Relaxed structures: Pb2TeS

In Pb2TeS, every Pb atom was replaced by Mg, Cd or Sn. Each began in the structure of Pb2TeS, and the atoms and the lattice relaxed within its symmetry.

Mg2TeS (P4/mmm), unstable to distortion according to a learned potential, relaxed in PBE (VASP):
{"group": "P4/mmm", "cell": {"a": 4.004, "c": 5.617}, "sites": [["Mg", "1a", 0, 0, 0], ["Mg", "1d", 0.5, 0.5, 0.5], ["S", "1c", 0.5, 0.5, 0], ["Te", "1b", 0, 0, 0.5]]}

Sn2TeS (P4/mmm), held on the lattice of Pb2TeS, relaxed in PBE (VASP):
{"group": "P4/mmm", "cell": {"a": 4.473, "c": 6.325}, "sites": [["S", "1c", 0.5, 0.5, 0], ["Sn", "1a", 0, 0, 0], ["Sn", "1d", 0.5, 0.5, 0.5], ["Te", "1b", 0, 0, 0.5]]}
